Relaxed structures: Mn5Fe5Ga2

The amount of Mo in Mn5Fe5Ga2 was varied, by putting it in place of one Fe atom (next to 3 Fe, 3 Ga and 6 Mn) in cells of 36, 24 and 12 atoms. In each cell the atoms and the lattice relaxed.

Mo substituting for Fe (next to 3 Fe, 3 Ga and 6 Mn) in Mn5Fe5Ga2 (C2/m), 6.67% Mo, spin-polarized, relaxed in PBEsol (doubtful):
36
Lattice="5.3717 -5.3521 -0.0034 -5.3717 -5.3521 0.0034 3.5705 0 -7.0287" pbc="T T T"
Fe 0.011 -7.134 -6.98
Fe 1.723 -5.352 -7.011
Fe 5.411 -5.352 -6.958
Fe 0.011 -3.57 -6.98
Mn 3.572 -7.197 -6.95
Mn 3.572 -3.507 -6.95
Mn 1.801 -7.149 -5.387
Mn 5.387 -7.13 -5.381
Mn -0.008 -5.352 -5.36
Mn 7.181 -5.352 -5.376
Mn 1.801 -3.555 -5.387
Mn 5.387 -3.574 -5.381
Fe 3.535 -8.93 -5.337
Fe 3.554 -5.352 -5.35
Fe 3.535 -1.774 -5.337
Ga 0.065 -7.178 -3.574
Fe 1.797 -5.352 -3.568
Ga 0.065 -3.527 -3.574
Fe 1.789 -8.927 -3.509
Ga 3.504 -7.135 -3.522
Ga -1.887 -5.352 -3.525
Ga 5.434 -5.352 -3.52
Ga 3.504 -3.569 -3.522
Fe 1.789 -1.777 -3.509
Fe 0.026 -8.906 -1.695
Mn 1.787 -7.184 -1.668
Mn -1.817 -7.141 -1.655
Mo 0.073 -5.352 -1.668
Mn 3.532 -5.352 -1.669
Mn -1.817 -3.563 -1.655
Mn 1.787 -3.52 -1.668
Fe 0.026 -1.798 -1.695
Mn -3.601 -5.352 -1.642
Fe 3.549 -7.134 -0.039
Mn 5.369 -5.352 -0.023
Fe 3.549 -3.57 -0.039

Mo substituting for Fe (next to 3 Fe, 3 Ga and 6 Mn) in Mn5Fe5Ga2 (C2/m), 10% Mo, spin-polarized, relaxed in PBEsol (doubtful):
24
Lattice="-5.381 1.7885 0.0027 -0.0002 7.1534 -0.0012 -1.8048 -1.7872 -7.0396" pbc="T T T"
Mn -1.812 -1.719 -6.972
Mn -1.794 1.722 -6.974
Fe -5.373 1.788 -6.983
Fe -5.35 5.37 -6.961
Mn -5.374 0 -5.366
Mn -3.579 1.787 -5.398
Mn -5.369 3.58 -5.39
Fe -1.838 3.572 -5.366
Mn -3.571 5.366 -5.392
Fe -1.83 0.006 -5.34
Fe -3.588 0.009 -3.558
Ga -5.322 1.834 -3.573
Ga -5.309 5.323 -3.574
Ga -1.876 1.795 -3.531
Fe -3.581 3.569 -3.523
Ga -1.891 5.36 -3.549
Mn -3.596 1.852 -1.664
Fe -5.356 3.572 -1.693
Mn -1.802 3.554 -1.656
Mn -3.576 5.303 -1.663
Mo -5.312 7.16 -1.667
Mn -1.877 7.175 -1.679
Fe -1.826 1.78 -0.03
Fe -1.855 5.369 0.001

Mo substituting for Fe (next to 3 Fe, 3 Ga and 6 Mn) in Mn5Fe5Ga2 (C2/m), 20% Mo, spin-polarized, relaxed in PBEsol (doubtful):
12
Lattice="0 -3.5788 0 -5.4231 1.7894 0.0003 -1.8225 -1.7894 -7.1013" pbc="T T T"
Fe -3.702 -3.579 -7.087
Fe -5.399 -1.789 -7.006
Mn -1.817 -1.789 -6.971
Mn -3.609 -1.789 -5.457
Mn -5.406 -3.579 -5.426
Fe -1.845 -3.579 -5.414
Ga -5.354 -1.789 -3.652
Fe -3.606 -3.579 -3.589
Ga -1.914 -1.789 -3.602
Mn -3.583 -1.789 -1.68
Mo -5.375 0 -1.684
Mn -1.886 0 -1.69
